Relaxed structures: Sc10C2NCl15

A second N atom was put on Cl sites at different distances from the first, in N-doped Sc5CCl8. All runs used one cell of 28 atoms, in which the atoms and the lattice relaxed.

Sc10C2NCl15 (P1), relaxed in r2SCAN:
28
Lattice="-0.001 -7.0538 0 8.9983 -1.7621 -0.0097 1.1735 1.7636 9.2605" pbc="T T T"
Sc 8.98 -5.289 -0.01
Cl 1.495 -5.302 1.002
Cl 1.497 -1.752 1
Cl 4.652 -7.052 1.512
Cl 4.525 -3.526 1.576
Cl 7.624 -5.289 2.162
Cl 7.619 -1.764 2.16
Sc 3.389 -5.434 3.066
Sc 3.388 -1.617 3.066
Sc 6.143 -3.525 3.527
Sc 6.198 -7.054 3.562
N 2.76 0.002 3.973
Cl 1.99 -3.525 4.078
C 5.112 -5.248 4.634
C 5.11 -1.804 4.635
Cl 8.169 -7.062 5.194
Cl 8.138 -3.519 5.178
Sc 3.869 0.001 5.627
Sc 3.99 -3.527 5.705
Sc 6.635 -5.303 6.225
Sc 6.63 -1.75 6.228
Cl 2.502 -5.284 7.098
Cl 2.508 -1.768 7.1
Cl 5.557 -3.528 7.712
Cl 5.562 0.002 7.713
Cl 8.609 -5.279 8.261
Cl 8.603 -1.772 8.271
Sc 10.137 0.001 9.245

Sc10C2NCl15 (P1), relaxed in PBEsol:
28
Lattice="-0.0008 -6.958 -0.0001 8.9257 -1.7385 -0.0095 1.1641 1.7398 9.1711" pbc="T T T"
Sc 8.905 -5.218 -0.01
Cl 1.473 -5.229 1.008
Cl 1.474 -1.73 1.005
Cl 4.611 -6.957 1.489
Cl 4.492 -3.479 1.546
Cl 7.554 -5.22 2.135
Cl 7.549 -1.738 2.132
Sc 3.369 -5.349 3.035
Sc 3.37 -1.606 3.034
Sc 6.145 -6.958 3.52
Sc 6.096 -3.478 3.488
N 2.732 0.001 3.941
Cl 1.97 -3.477 4.05
C 5.068 -5.178 4.59
C 5.067 -1.779 4.591
Cl 8.104 -6.965 5.133
Cl 8.078 -3.472 5.115
Sc 3.845 0.001 5.585
Sc 3.958 -3.479 5.657
Sc 6.587 -5.228 6.164
Sc 6.582 -1.729 6.168
Cl 2.489 -5.211 7.04
Cl 2.495 -1.746 7.042
Cl 5.514 -3.48 7.646
Cl 5.522 0.002 7.645
Cl 8.538 -5.205 8.172
Cl 8.536 -1.751 8.178
Sc 10.052 0.001 9.155

Sc5CNCl7 (P1), close pair, relaxed in r2SCAN:
28
Lattice="0.0001 -7.0873 0.0008 8.9476 -1.772 -0.0189 1.1569 1.7707 9.2736" pbc="T T T"
Sc 8.936 -5.317 -0.018
Cl 1.535 -5.341 0.917
Cl 1.55 -1.747 0.893
Cl 4.563 -3.546 1.579
N 4.606 -7.088 2.182
Cl 7.679 -5.287 2.192
Cl 7.679 -1.802 2.192
Sc 3.424 -5.633 2.911
Sc 3.423 -1.456 2.908
Sc 6.126 -7.089 3.346
Sc 6.11 -3.543 3.52
Cl 2.042 -3.542 3.967
N 2.639 -0.001 4.054
C 5.11 -5.213 4.685
C 5.108 -1.876 4.685
Cl 8.102 -7.093 5.237
Cl 8.078 -3.539 5.215
Sc 3.895 -3.546 5.624
Sc 3.723 0 5.632
Sc 6.568 -5.346 6.218
Sc 6.563 -1.742 6.22
Cl 2.425 -5.288 7.066
Cl 2.437 -1.801 7.078
Cl 5.477 -3.549 7.678
Cl 5.502 0.005 7.704
Cl 8.512 -5.3 8.334
Cl 8.533 -1.79 8.304
Sc 10.064 0 9.237

Sc5CNCl7 (P1), close pair, relaxed in PBEsol:
28
Lattice="-0.0006 -6.9888 0.0011 8.8867 -1.7465 -0.0141 1.1539 1.7458 9.1901" pbc="T T T"
Cl 1.514 -5.266 0.92
Cl 1.533 -1.723 0.892
Cl 4.526 -3.497 1.557
N 4.577 -6.989 2.159
Cl 7.625 -5.211 2.172
Cl 7.622 -1.78 2.169
Sc 3.401 -5.542 2.893
Sc 3.4 -1.447 2.89
Sc 6.089 -6.991 3.331
Sc 6.064 -3.494 3.482
Cl 2.022 -3.492 3.945
N 2.622 -0.001 4.035
C 5.071 -5.151 4.638
C 5.069 -1.839 4.638
Cl 8.056 -6.994 5.181
Cl 8.024 -3.49 5.152
Sc 3.872 -3.496 5.578
Sc 3.725 0 5.599
Sc 6.529 -5.27 6.161
Sc 6.524 -1.719 6.163
Cl 2.422 -5.212 7.015
Cl 2.436 -1.777 7.027
Cl 5.441 -3.499 7.613
Cl 5.475 0.005 7.647
Cl 8.458 -5.224 8.248
Cl 8.479 -1.767 8.219
Sc 10.026 -3.497 9.175
Sc 9.996 0.001 9.155

Sc5CNCl7 (Cm), middle pair, relaxed in r2SCAN:
{"group": "Cm", "cell": {"a": 17.91, "b": 3.498, "c": 12.109, "beta": 129.6}, "sites": [["C", "2a", 0.4918, 0.5, 0.4962], ["Cl", "2a", 0.0324, 0, 0.2347], ["Cl", "2a", 0.1332, 0.5, 0.1011], ["Cl", "2a", 0.1697, 0.5, 0.834], ["Cl", "2a", 0.3038, 0, 0.4382], ["Cl", "2a", 0.3322, 0, 0.1683], ["Cl", "2a", 0.3706, 0, 0.896], ["Cl", "2a", 0.4688, 0.5, 0.7594], ["N", "2a", 0.159, 0.5, 0.5684], ["Sc", "2a", 0.0023, 0, 0.9987], ["Sc", "2a", 0.0257, 0.5, 0.3943], ["Sc", "2a", 0.1757, 0, 0.6664], ["Sc", "2a", 0.3404, 0.5, 0.326], ["Sc", "2a", 0.4944, 0, 0.6184]]}

Sc5CNCl7 (Cm), middle pair, relaxed in PBEsol:
{"group": "Cm", "cell": {"a": 17.759, "b": 3.458, "c": 11.999, "beta": 129.6}, "sites": [["C", "2a", 0.0074, 0, 0.5034], ["Cl", "2a", 0.0307, 0, 0.2403], ["Cl", "2a", 0.1292, 0.5, 0.1044], ["Cl", "2a", 0.1682, 0.5, 0.8328], ["Cl", "2a", 0.1956, 0.5, 0.5603], ["Cl", "2a", 0.3298, 0, 0.165], ["Cl", "2a", 0.3662, 0, 0.898], ["Cl", "2a", 0.4682, 0.5, 0.7663], ["N", "2a", 0.3414, 0, 0.4324], ["Sc", "2a", 0.0053, 0.5, 0.3812], ["Sc", "2a", 0.1595, 0, 0.6738], ["Sc", "2a", 0.3252, 0.5, 0.3332], ["Sc", "2a", 0.4758, 0, 0.6075], ["Sc", "2a", 0.4975, 0.5, 0.0012]]}

Sc5CNCl7 (P-1), far pair, relaxed in r2SCAN:
{"group": "P-1", "cell": {"a": 7.072, "b": 9.166, "c": 9.49, "alpha": 94.71, "beta": 100.74, "gamma": 101.38}, "sites": [["C", "2i", 0.2638, 0.5, 0.5], ["Cl", "2i", 0.0841, 0.5008, 0.8358], ["Cl", "2i", 0.1034, 0.1757, 0.2382], ["Cl", "2i", 0.2355, 0.842, 0.1055], ["Cl", "2i", 0.2632, 0.1585, 0.895], ["Cl", "2i", 0.3988, 0.8238, 0.7625], ["Cl", "2i", 0.4214, 0.5142, 0.1706], ["Cl", "2i", 0.43, 0.1681, 0.5626], ["N", "2i", 0.0447, 0.7467, 0.4254], ["Sc", "1a", 0, 0, 0], ["Sc", "1d", 0.5, 0, 0], ["Sc", "2i", 0.0658, 0.6542, 0.6065], ["Sc", "2i", 0.2266, 0.6629, 0.3282], ["Sc", "2i", 0.2289, 0.3371, 0.6718], ["Sc", "2i", 0.4359, 0.3654, 0.3819]]}

Sc5CNCl7 (started in P-1), far pair, relaxed in PBEsol:
28
Lattice="0.0146 -6.9816 -0.0019 8.9411 -1.7641 -0.0151 1.1565 1.7455 9.1615" pbc="T T T"
Sc 0.007 -3.49 -0.001
Sc 0 -0.001 0
Cl 1.527 -5.238 0.99
Cl 1.521 -1.741 0.991
Cl 4.658 -6.991 1.489
Cl 4.533 -3.502 1.544
Cl 7.62 -5.235 2.141
Cl 7.614 -1.762 2.145
Sc 3.405 -5.396 3.006
Sc 3.397 -1.613 3.007
Sc 6.115 -3.497 3.476
Sc 6.299 -6.99 3.576
N 2.753 -0.016 3.915
Cl 2.017 -3.511 4.03
C 5.059 -5.154 4.572
C 5.053 -1.847 4.573
Cl 8.095 -3.49 5.114
N 7.36 -6.985 5.23
Sc 3.813 -0.011 5.569
Sc 3.997 -3.503 5.669
Sc 6.715 -5.387 6.137
Sc 6.707 -1.605 6.138
Cl 2.498 -5.239 7
Cl 2.492 -1.765 7.003
Cl 5.579 -3.499 7.601
Cl 5.454 -0.01 7.655
Cl 8.592 -5.26 8.154
Cl 8.585 -1.762 8.154
